Relaxed structures: TiNi4Al5

Films of TiNi4Al5 were cut with (110) or (101) faces. Each has the bulk's composition, and bare surfaces. Indices refer to the conventional cell of the ordered crystal (P4/mmm). The in-plane lattice was held at the bulk's, and all atoms relaxed.

The (110) surface of TiNi4Al5 (P4/mmm), 8.1 Å film, relaxed in r2SCAN:
40
Lattice="15.4405 0 0 0 4.0373 0 0 0 19.0477" pbc="T T F"
Al 4.881 0 6.399
Al 7.72 0 6.381
Al 10.56 0 6.399
Al 2.054 0 6.51
Al 13.387 0 6.51
Ti 0 2.019 6.597
Ni 3.492 2.019 6.603
Ni 6.313 2.019 6.578
Ni 9.128 2.019 6.578
Ni 11.949 2.019 6.603
Ti 0 0 8.504
Ni 6.311 0 8.533
Ni 9.13 0 8.533
Al 2.009 2.019 8.497
Al 4.888 2.019 8.501
Al 7.72 2.019 8.5
Al 10.553 2.019 8.501
Al 13.432 2.019 8.497
Ni 3.473 0 8.557
Ni 11.968 0 8.557
Al 4.888 0 10.546
Al 7.72 0 10.548
Al 10.553 0 10.546
Ti 0 2.019 10.544
Ni 3.473 2.019 10.49
Ni 6.311 2.019 10.515
Ni 9.13 2.019 10.515
Ni 11.968 2.019 10.49
Al 2.009 0 10.551
Al 13.432 0 10.551
Ni 3.492 0 12.444
Ni 11.949 0 12.444
Ti 0 0 12.45
Ni 6.313 0 12.47
Ni 9.128 0 12.47
Al 2.054 2.019 12.538
Al 13.387 2.019 12.538
Al 4.881 2.019 12.649
Al 10.56 2.019 12.649
Al 7.72 2.019 12.667

The (110) surface of TiNi4Al5 (P4/mmm), 8.1 Å film, relaxed in PBEsol:
40
Lattice="15.4067 0 0 0 4.0318 0 0 0 19.0477" pbc="T T F"
Al 4.862 0 6.394
Al 7.703 0 6.374
Al 10.544 0 6.394
Al 2.029 0 6.508
Al 13.378 0 6.508
Ti 0 2.016 6.62
Ni 3.467 2.016 6.607
Ni 6.293 2.016 6.579
Ni 9.114 2.016 6.579
Ni 11.94 2.016 6.607
Ti 0 0 8.51
Ni 6.294 0 8.531
Ni 9.113 0 8.531
Al 1.991 2.016 8.504
Al 4.871 2.016 8.504
Al 7.703 2.016 8.502
Al 10.535 2.016 8.504
Al 13.416 2.016 8.504
Ni 3.455 0 8.555
Ni 11.951 0 8.555
Al 1.991 0 10.543
Al 4.871 0 10.544
Al 7.703 0 10.546
Al 10.535 0 10.544
Al 13.416 0 10.543
Ti 0 2.016 10.537
Ni 3.455 2.016 10.492
Ni 6.294 2.016 10.517
Ni 9.113 2.016 10.517
Ni 11.951 2.016 10.492
Ti 0 0 12.427
Ni 3.467 0 12.44
Ni 11.94 0 12.44
Ni 6.293 0 12.468
Ni 9.114 0 12.468
Al 2.029 2.016 12.54
Al 13.378 2.016 12.54
Al 4.862 2.016 12.654
Al 7.703 2.016 12.674
Al 10.544 2.016 12.654

The (101) surface of TiNi4Al5 (P4/mmm), 11.2 Å film, relaxed in r2SCAN:
40
Lattice="15.7022 0 0 0 2.8548 0 0 0 23.6896" pbc="T T F"
Ni 9.204 0 6.621
Al 1.51 1.427 6.654
Ni 11.875 0 7.125
Al 4.511 1.427 7.158
Al 7.474 1.427 7.484
Ti 15.115 0 7.654
Ni 2.838 0 8.141
Al 10.24 1.427 8.173
Ni 5.79 0 8.63
Al 12.941 1.427 8.699
Ni 8.506 0 9.329
Al 1.158 1.427 9.367
Ni 11.274 0 9.929
Al 4.034 1.427 9.862
Ti 14.644 0 10.444
Al 6.813 1.427 10.402
Ni 2.357 0 11.029
Al 9.605 1.427 11.01
Al 12.445 1.427 11.537
Ni 5.171 0 11.577
Ni 7.932 0 12.112
Al 0.658 1.427 12.153
Ni 10.746 0 12.66
Al 3.498 1.427 12.68
Ti 14.161 0 13.246
Al 6.29 1.427 13.288
Ni 1.829 0 13.76
Al 9.069 1.427 13.827
Al 11.945 1.427 14.323
Ni 4.597 0 14.36
Al 0.162 1.427 14.99
Ni 7.313 0 15.06
Ni 10.265 0 15.548
Al 2.863 1.427 15.516
Ti 13.69 0 16.036
Al 5.629 1.427 16.205
Al 8.592 1.427 16.532
Ni 1.228 0 16.565
Al 11.592 1.427 17.036
Ni 3.899 0 17.069

The (101) surface of TiNi4Al5 (P4/mmm), 11.2 Å film, relaxed in PBEsol:
40
Lattice="15.6683 0 0 0 2.8509 0 0 0 23.6896" pbc="T T F"
Ni 9.189 0 6.629
Al 1.509 1.425 6.659
Ni 11.834 0 7.131
Al 4.494 1.425 7.148
Al 7.452 1.425 7.475
Ti 15.105 0 7.685
Ni 2.829 0 8.167
Al 10.215 1.425 8.186
Ni 5.77 0 8.633
Al 12.929 1.425 8.692
Ni 8.48 0 9.332
Al 1.147 1.425 9.378
Ni 11.266 0 9.932
Al 4.024 1.425 9.868
Ti 14.612 0 10.445
Al 6.795 1.425 10.402
Ni 2.346 0 11.035
Al 9.59 1.425 11.003
Al 12.434 1.425 11.537
Ni 5.158 0 11.582
Ni 7.917 0 12.108
Al 0.64 1.425 12.153
Ni 10.728 0 12.655
Al 3.485 1.425 12.686
Ti 14.131 0 13.244
Al 6.28 1.425 13.288
Ni 1.809 0 13.757
Al 9.051 1.425 13.821
Al 11.928 1.425 14.312
Ni 4.595 0 14.358
Al 0.146 1.425 14.997
Ni 7.305 0 15.056
Ni 10.245 0 15.523
Al 2.859 1.425 15.504
Ti 13.638 0 16.004
Al 5.623 1.425 16.215
Al 8.581 1.425 16.541
Ni 1.241 0 16.558
Al 11.566 1.425 17.03
Ni 3.885 0 17.06
